ScZrNi2 (Fm-3m)

ScZrNi2 was derived from ScZrRu2 (Fm-3m) by replacing Ru by Ni.

Method
Structure relaxed by PBEsol in a DFT program. Relaxed separately: the machine-learned potential SevenNet-l3i5.

Computing times, on virtual CPUs of a shared AMD EPYC server
Method | k-points | One run
PBEsol | 11×11×11 | 14 s on 1 CPU
r2SCAN | 11×11×11 | 21 s on 1 CPU
HSE06 | 9×9×9 | 26 s on 4 CPUs
SevenNet-l3i5 | n/a | under 1 s on 1 CPU
PBEsol+DMFT (w2dynamics) | 16×16×16 | not given
One run is the wall time to compute the 4-atom cell from scratch, at fixed geometry with those k-points, plus any analysis of its bands, orbitals and charges, which differs between methods. DMFT's k-points and times are for primitive cells, which can have fewer atoms, and one run covers its bands and all the iterations of its loop.

The properties listed below are for a state with no moment on Ni. The plasma energy is the unscreened one, from the bands' slopes on the Fermi surface, which was sampled on a fine grid of its own, and not on the k-mesh. It is not the plasmon's energy, which is shifted by transitions between bands. Among metals that have been measured, Drude fits to optical data mostly come within 10% of such values for simple and noble metals. They are up to about 40% lower for transition metals and their compounds, and lower still for strongly correlated ones. The product ρλ of resistivity and mean free path follows from the Fermi surface alone, which was sampled on a fine grid of its own, and not on the k-mesh. It assumes one mean free path λ for all electrons, and gives neither ρ nor λ by itself. The smaller it is, the less resistivity a thin film's or wire's surfaces add. As a guide to real films it is rough: among metals that have been measured, fits to resistivity against thickness match it for some, and are larger for most, at times tenfold.

Properties
Formation energy (eV/atom): PBEsol gives −0.437, SevenNet-l3i5 gives −0.450
Volume per atom (Å³): PBEsol gives 15.57, SevenNet-l3i5 gives 16.42
Drude plasma energy (mean over directions), in eV: PBEsol gives 5.11
Resistivity times mean free path, ρλ (mean over directions), in 10⁻¹⁶ Ω m²: PBEsol gives 8.46

It has no band gap in PBEsol, and the states at the Fermi level are mainly Zr d, Ni d and Sc d. It has none in HSE06 either. Dynamical mean-field theory (PBEsol+DMFT in w2dynamics; U = 8.5 eV and J = 0.93 eV on Ni d) describes the paramagnet at 600 K. Such results depend on U and J. The paramagnet is a Fermi liquid. It has a mass enhancement of 1.2 and no large unscreened d moment.

Stability
At 0 K, PBEsol finds an imaginary vibration in a supercell of 256 atoms, which may only come from too few k-points.

Structure
data_ScZrNi2
_symmetry_space_group_name_H-M 'Fm-3m'
_symmetry_Int_Tables_number 225
_cell_length_a 6.293
_cell_length_b 6.293
_cell_length_c 6.293
_cell_angle_alpha 90
_cell_angle_beta 90
_cell_angle_gamma 90
loop_
_atom_site_label
_atom_site_fract_x
_atom_site_fract_y
_atom_site_fract_z
Sc1 0 0 0
Zr1 0 0 0.5
Ni1 0.25 0.25 0.25